Computed properties of Ni12Sn3Sb (P4/mmm)

The starting structure is a calculated one from the Alexandria database (agm005888416).

How was it computed?
Structure relaxed by r2SCAN in our DFT code. Also run on that structure: the hybrid HSE06 (our DFT code). Relaxed separately: PBEsol (our DFT code) and the machine-learned potential PET-OMat-S.

Computing times, on virtual CPUs of a shared AMD EPYC server
Method | k-points | One run
r2SCAN (our DFT code) | 9×9×2 | 95 s on 1 CPU
r2SCAN (VASP) | 9×9×2 | not given
PBEsol (our DFT code) | 9×9×2 | 65 s on 1 CPU
LAK (VASP) | 9×9×2 | not given
HSE06 (our DFT code) | 9×9×2 | 49 s on 12 CPUs
HSE06 (VASP) | 8×8×2 | not given
PET-OMat-S | n/a | under 1 s on 1 CPU
PBEsol+DMFT (w2dynamics) | 10×10×2 | not given
One run is the wall time to compute the 16-atom cell from scratch, at fixed geometry with those k-points, plus any analysis of its bands, orbitals and charges, which differs between methods. HSE06 (VASP) takes its exact exchange from every second k-point along each axis. DMFT's k-points and times are for primitive cells, which can have fewer atoms, and one run covers its bands and all the iterations of its loop.

The properties listed below are for a state with no moment on Ni. HSE06 tends to make a metal's bands too wide and its moments too large, so a GGA is often nearer to measurement. The density of states is a broadened average over interpolated bands, and can be 20% or more from the value at the Fermi level itself.

Where are the atoms?
data_Ni12Sn3Sb
_symmetry_space_group_name_H-M 'P4/mmm'
_symmetry_Int_Tables_number 123
_cell_length_a 3.688
_cell_length_b 3.688
_cell_length_c 14.751
_cell_angle_alpha 90
_cell_angle_beta 90
_cell_angle_gamma 90
loop_
_atom_site_label
_atom_site_fract_x
_atom_site_fract_y
_atom_site_fract_z
Ni1 0 0 0
Ni2 0 0 0.5
Ni3 0 0 0.2514
Ni4 0 0.5 0.1251
Ni5 0 0.5 0.376
Sn1 0.5 0.5 0
Sn2 0.5 0.5 0.2491
Sb1 0.5 0.5 0.5

What does the calculation predict?
Property | Method and value
Formation energy (eV/atom) | r2SCAN gives −0.127, PBEsol gives −0.220, PET-OMat-S gives −0.176
Bulk modulus (GPa) | PBEsol gives 192, PET-OMat-S gives 164
Density of states within 0.4 eV of E_F (states/eV per atom) | r2SCAN gives 0.60, PBEsol gives 0.61, HSE06 gives 0.29
Shear modulus (GPa) | PBEsol gives 90, PET-OMat-S gives 74

What is known of its stability?
At 0 K, PBEsol finds no imaginary vibration at the zone centre.